Relaxed structures: AgSb3

In AgSb3, every Sb atom was replaced by As or Sn. Each began in the structure of AgSb3, and the atoms and the lattice relaxed within its symmetry.

AgSb3 (R-3m), relaxed in r2SCAN+D3(BJ)-ATM (our DFT code):
{"group": "R-3m", "cell": {"a": 4.186, "c": 20.47}, "sites": [["Ag", "3a", 0, 0, 0], ["Sb", "3b", 0, 0, 0.5], ["Sb", "6c", 0, 0, 0.2575]]}

AgSb3 (R-3m), relaxed in OFR2 (VASP):
{"group": "R-3m", "cell": {"a": 4.174, "c": 20.337}, "sites": [["Ag", "3a", 0, 0, 0], ["Sb", "3b", 0, 0, 0.5], ["Sb", "6c", 0, 0, 0.2583]]}

AgSb3 (R-3m), relaxed in HSE06 (our DFT code):
{"group": "R-3m", "cell": {"a": 4.2, "c": 20.491}, "sites": [["Ag", "3a", 0, 0, 0], ["Sb", "3b", 0, 0, 0.5], ["Sb", "6c", 0, 0, 0.2566]]}

AgSb3 (R-3m), relaxed in optB88-vdW (CP2K):
{"group": "R-3m", "cell": {"a": 4.331, "c": 20.839}, "sites": [["Ag", "3a", 0, 0, 0], ["Sb", "3b", 0, 0, 0.5], ["Sb", "6c", 0, 0, 0.2582]]}

AgAs3 (R-3m), unstable to distortion according to a learned potential, relaxed in r2SCAN (our DFT code):
{"group": "R-3m", "cell": {"a": 3.731, "c": 19.551}, "sites": [["Ag", "3a", 0, 0, 0], ["As", "3b", 0, 0, 0.5], ["As", "6c", 0, 0, 0.2468]]}

AgAs3 (R-3m), unstable to distortion according to a learned potential, relaxed in PBEsol (our DFT code):
{"group": "R-3m", "cell": {"a": 3.705, "c": 19.299}, "sites": [["Ag", "3a", 0, 0, 0], ["As", "3b", 0, 0, 0.5], ["As", "6c", 0, 0, 0.2482]]}

AgAs3 (R-3m), unstable to distortion according to a learned potential, relaxed in r2SCAN+D3(BJ)-ATM (our DFT code):
{"group": "R-3m", "cell": {"a": 3.714, "c": 19.437}, "sites": [["Ag", "3a", 0, 0, 0], ["As", "3b", 0, 0, 0.5], ["As", "6c", 0, 0, 0.247]]}

AgAs3 (R-3m), unstable to distortion according to a learned potential, relaxed in OFR2 (VASP):
{"group": "R-3m", "cell": {"a": 3.717, "c": 19.315}, "sites": [["Ag", "3a", 0, 0, 0], ["As", "3b", 0, 0, 0.5], ["As", "6c", 0, 0, 0.248]]}

AgAs3 (R-3m), unstable to distortion according to a learned potential, relaxed in HSE06 (our DFT code):
{"group": "R-3m", "cell": {"a": 3.674, "c": 20.089}, "sites": [["Ag", "3a", 0, 0, 0], ["As", "3b", 0, 0, 0.5], ["As", "6c", 0, 0, 0.2445]]}

AgAs3 (R-3m), unstable to distortion according to a learned potential, relaxed in optB88-vdW (CP2K):
{"group": "R-3m", "cell": {"a": 3.814, "c": 19.89}, "sites": [["Ag", "3a", 0, 0, 0], ["As", "3b", 0, 0, 0.5], ["As", "6c", 0, 0, 0.2479]]}

AgSn3 (R-3m), unstable to distortion according to a learned potential, relaxed in PBEsol (our DFT code):
{"group": "R-3m", "cell": {"a": 4.292, "c": 18.9}, "sites": [["Ag", "3a", 0, 0, 0], ["Sn", "3b", 0, 0, 0.5], ["Sn", "6c", 0, 0, 0.2627]]}

AgSn3 (R-3m), unstable to distortion according to a learned potential, relaxed in r2SCAN+D3(BJ)-ATM (our DFT code):
{"group": "R-3m", "cell": {"a": 4.287, "c": 19.159}, "sites": [["Ag", "3a", 0, 0, 0], ["Sn", "3b", 0, 0, 0.5], ["Sn", "6c", 0, 0, 0.2605]]}

AgSn3 (R-3m), unstable to distortion according to a learned potential, relaxed in OFR2 (VASP):
{"group": "R-3m", "cell": {"a": 4.251, "c": 19.245}, "sites": [["Ag", "3a", 0, 0, 0], ["Sn", "3b", 0, 0, 0.5], ["Sn", "6c", 0, 0, 0.2604]]}

AgSn3 (R-3m), unstable to distortion according to a learned potential, relaxed in HSE06 (our DFT code):
{"group": "R-3m", "cell": {"a": 4.288, "c": 19.471}, "sites": [["Ag", "3a", 0, 0, 0], ["Sn", "3b", 0, 0, 0.5], ["Sn", "6c", 0, 0, 0.2598]]}

AgSn3 (R-3m), unstable to distortion according to a learned potential, relaxed in optB88-vdW (CP2K):
{"group": "R-3m", "cell": {"a": 4.41, "c": 20.116}, "sites": [["Ag", "3a", 0, 0, 0], ["Sn", "3b", 0, 0, 0.5], ["Sn", "6c", 0, 0, 0.2604]]}
